Relaxed structures: Nb3Ge

Biaxial strain was applied to Nb3Ge in the (111) plane. Positive strain is tensile. The atoms and the rest of the lattice relaxed, so that the only stress is the imposed one.

Nb3Ge (Pm-3n), relaxed in r2SCAN (VASP):
{"group": "Pm-3n", "cell": {"a": 5.145}, "sites": [["Ge", "2a", 0, 0, 0], ["Nb", "6c", 0, 0.5, 0.25]]}

Nb3Ge (Pm-3n), -0.5% biaxial strain in the (111) plane, relaxed in r2SCAN (VASP) (doubtful: the cells may differ in a second way, such as a distortion that only some of them made, so their differences needn't come from the stated change):
{"group": "R-3c", "cell": {"a": 7.239, "c": 8.981}, "sites": [["Ge", "6b", 0, 0, 0], ["Nb", "18e", 0, 0.246, 0.75]]}

Nb3Ge (Pm-3n), -0.5% biaxial strain in the (111) plane, relaxed in PBEsol (GPAW) (doubtful: the cells may differ in a second way, such as a distortion that only some of them made, so their differences needn't come from the stated change):
{"group": "R-3c", "cell": {"a": 7.175, "c": 8.895}, "sites": [["Ge", "6b", 0, 0, 0], ["Nb", "18e", 0, 0.2461, 0.75]]}

Nb3Ge (Pm-3n), -1% biaxial strain in the (111) plane, relaxed in r2SCAN (VASP) (doubtful: the cells may differ in a second way, such as a distortion that only some of them made, so their differences needn't come from the stated change):
{"group": "R-3c", "cell": {"a": 7.203, "c": 9.028}, "sites": [["Ge", "6b", 0, 0, 0], ["Nb", "18e", 0, 0.2455, 0.75]]}

Nb3Ge (Pm-3n), -1% biaxial strain in the (111) plane, relaxed in PBEsol (GPAW) (doubtful: the cells may differ in a second way, such as a distortion that only some of them made, so their differences needn't come from the stated change):
{"group": "R-3c", "cell": {"a": 7.139, "c": 8.942}, "sites": [["Ge", "6b", 0, 0, 0], ["Nb", "18e", 0, 0.2457, 0.75]]}

Nb3Ge (Pm-3n), -1.5% biaxial strain in the (111) plane, relaxed in r2SCAN (VASP) (doubtful: the cells may differ in a second way, such as a distortion that only some of them made, so their differences needn't come from the stated change):
{"group": "R-3c", "cell": {"a": 7.166, "c": 9.075}, "sites": [["Ge", "6b", 0, 0, 0], ["Nb", "18e", 0, 0.2451, 0.75]]}

Nb3Ge (Pm-3n), -1.5% biaxial strain in the (111) plane, relaxed in PBEsol (GPAW) (doubtful: the cells may differ in a second way, such as a distortion that only some of them made, so their differences needn't come from the stated change):
{"group": "R-3c", "cell": {"a": 7.103, "c": 8.989}, "sites": [["Ge", "6b", 0, 0, 0], ["Nb", "18e", 0, 0.2453, 0.75]]}

Nb3Ge (Pm-3n), -1.5% biaxial strain in the (111) plane, other dimensions held, relaxed in r2SCAN (VASP) (doubtful: the cells may differ in a second way, such as a distortion that only some of them made, so their differences needn't come from the stated change):
{"group": "R-3c", "cell": {"a": 7.166, "c": 8.911}, "sites": [["Ge", "6b", 0, 0, 0], ["Nb", "18e", 0, 0.2461, 0.75]]}

Nb3Ge (Pm-3n), -1.5% biaxial strain in the (111) plane, other dimensions held, relaxed in PBEsol (GPAW) (doubtful: the cells may differ in a second way, such as a distortion that only some of them made, so their differences needn't come from the stated change):
{"group": "R-3c", "cell": {"a": 7.103, "c": 8.831}, "sites": [["Ge", "6b", 0, 0, 0], ["Nb", "18e", 0, 0.2464, 0.75]]}
